Relaxed structures: NbMo

Films of NbMo with (100) faces were cut to different thicknesses. Each has the bulk's composition, and bare surfaces. Indices refer to the conventional cell of the ordered crystal (P4/nmm). On the cubic axes of the simpler crystal in which Nb and Mo aren't told apart, (100) is of the type {110}. The in-plane lattice was held at the bulk's, and all atoms relaxed.

NbMo (P4/nmm), relaxed in r2SCAN:
{"group": "P4/nmm", "origin": 2, "cell": {"a": 4.549, "c": 6.442}, "sites": [["Mo", "2b", 0.25, 0.75, 0.5], ["Mo", "2c", 0.25, 0.25, 0.2549], ["Nb", "2a", 0.25, 0.75, 0], ["Nb", "2c", 0.25, 0.25, 0.7426]]}

NbMo (P4/nmm), relaxed in PBEsol:
{"group": "P4/nmm", "origin": 2, "cell": {"a": 4.515, "c": 6.391}, "sites": [["Mo", "2b", 0.25, 0.75, 0.5], ["Mo", "2c", 0.25, 0.25, 0.2546], ["Nb", "2a", 0.25, 0.75, 0], ["Nb", "2c", 0.25, 0.25, 0.7434]]}

NbMo (P4/nmm), relaxed in r2SCAN+SOC:
{"group": "P4/nmm", "origin": 2, "cell": {"a": 4.549, "c": 6.444}, "sites": [["Mo", "2b", 0.25, 0.75, 0.5], ["Mo", "2c", 0.25, 0.25, 0.2549], ["Nb", "2a", 0.25, 0.75, 0], ["Nb", "2c", 0.25, 0.25, 0.7426]]}

The (100) surface of NbMo (P4/nmm), 4.5 Å film, relaxed in r2SCAN:
8
Lattice="4.549 0 0 0 6.4424 0 0 0 15.2576" pbc="T T F"
Nb 2.274 1.704 6.441
Nb 0 6.388 6.514
Mo 0 3.339 6.626
Mo 2.274 4.823 6.754
Mo 0 1.619 8.504
Mo 2.274 3.104 8.631
Nb 2.274 0.054 8.744
Nb 0 4.738 8.817

The (100) surface of NbMo (P4/nmm), 4.5 Å film, relaxed in PBEsol:
8
Lattice="4.5151 0 0 0 6.3914 0 0 0 15.2576" pbc="T T F"
Nb 2.258 1.677 6.455
Nb 0 6.333 6.526
Mo 0 3.305 6.633
Mo 2.258 4.782 6.752
Mo 0 1.609 8.506
Mo 2.258 3.087 8.625
Nb 2.258 0.058 8.731
Nb 0 4.715 8.803

The (100) surface of NbMo (P4/nmm), 4.5 Å film, relaxed in r2SCAN+SOC:
8
Lattice="4.5494 0 0 0 6.4441 0 0 0 15.2576" pbc="T T F"
Nb 2.275 1.705 6.442
Nb 0 6.391 6.514
Mo 0 3.34 6.626
Mo 2.275 4.825 6.751
Mo 0 1.619 8.506
Mo 2.275 3.104 8.631
Nb 2.275 0.053 8.743
Nb 0 4.739 8.816

The (100) surface of NbMo (P4/nmm), 6.8 Å film, relaxed in r2SCAN:
12
Lattice="4.549 0 0 0 6.4424 0 0 0 17.5152" pbc="T T F"
Nb 2.274 1.679 6.463
Nb 0 6.421 6.456
Mo 0 3.24 6.598
Mo 2.274 4.789 6.594
Nb 2.274 0.011 8.758
Mo 0 1.623 8.758
Mo 2.274 3.202 8.758
Nb 0 4.796 8.758
Mo 0 3.24 10.917
Mo 2.274 4.789 10.922
Nb 2.274 1.679 11.052
Nb 0 6.421 11.059

The (100) surface of NbMo (P4/nmm), 6.8 Å film, relaxed in PBEsol:
12
Lattice="4.5151 0 0 0 6.3914 0 0 0 17.5152" pbc="T T F"
Nb 2.258 1.661 6.488
Nb 0 6.37 6.477
Mo 0 3.216 6.618
Mo 2.258 4.749 6.611
Nb 2.258 0.013 8.758
Mo 0 1.608 8.758
Mo 2.258 3.176 8.758
Nb 0 4.768 8.758
Mo 0 3.216 10.898
Mo 2.258 4.749 10.905
Nb 2.258 1.661 11.027
Nb 0 6.37 11.038

The (100) surface of NbMo (P4/nmm), 6.8 Å film, relaxed in r2SCAN+SOC:
12
Lattice="4.5494 0 0 0 6.4441 0 0 0 17.5152" pbc="T T F"
Nb 2.275 1.679 6.463
Nb 0 6.423 6.457
Mo 0 3.242 6.598
Mo 2.275 4.79 6.594
Nb 2.275 0.011 8.758
Mo 0 1.624 8.758
Mo 2.275 3.203 8.758
Nb 0 4.797 8.758
Mo 0 3.242 10.917
Mo 2.275 4.79 10.921
Nb 2.275 1.679 11.052
Nb 0 6.423 11.058

The (100) surface of NbMo (P4/nmm), 9.0 Å film, relaxed in r2SCAN:
16
Lattice="4.549 0 0 0 6.4424 0 0 0 19.7728" pbc="T T F"
Nb 0 0.001 6.486
Nb 2.274 1.695 6.468
Mo 0 3.255 6.603
Mo 2.274 4.811 6.613
Nb 2.274 0.008 8.73
Mo 0 1.637 8.709
Mo 2.274 3.219 8.737
Nb 0 4.792 8.762
Nb 2.274 1.65 11.011
Mo 0 3.224 11.036
Nb 0 6.434 11.043
Mo 2.274 4.806 11.064
Mo 0 1.632 13.16
Mo 2.274 3.187 13.17
Nb 0 4.747 13.305
Nb 2.274 6.441 13.286

The (100) surface of NbMo (P4/nmm), 9.0 Å film, relaxed in PBEsol:
16
Lattice="4.5151 0 0 0 6.3914 0 0 0 19.7728" pbc="T T F"
Nb 2.258 1.671 6.5
Nb 0 6.386 6.513
Mo 0 3.225 6.628
Mo 2.258 4.766 6.635
Nb 2.258 0.008 8.74
Mo 0 1.62 8.721
Mo 2.258 3.191 8.748
Nb 0 4.76 8.771
Nb 2.258 1.631 11.002
Mo 0 3.2 11.025
Nb 0 6.383 11.033
Mo 2.258 4.772 11.052
Mo 0 1.625 13.138
Mo 2.258 3.167 13.145
Nb 2.258 0.006 13.26
Nb 0 4.72 13.273

The (100) surface of NbMo (P4/nmm), 9.0 Å film, relaxed in r2SCAN+SOC:
16
Lattice="4.5494 0 0 0 6.4441 0 0 0 19.7728" pbc="T T F"
Nb 0 0.001 6.486
Nb 2.275 1.696 6.469
Mo 0 3.257 6.602
Mo 2.275 4.812 6.614
Nb 2.275 0.008 8.73
Mo 0 1.637 8.709
Mo 2.275 3.22 8.738
Nb 0 4.794 8.762
Nb 2.275 1.65 11.011
Mo 0 3.225 11.035
Nb 0 6.436 11.043
Mo 2.275 4.807 11.064
Mo 0 1.632 13.159
Mo 2.275 3.187 13.171
Nb 0 4.748 13.304
Nb 2.275 6.443 13.287
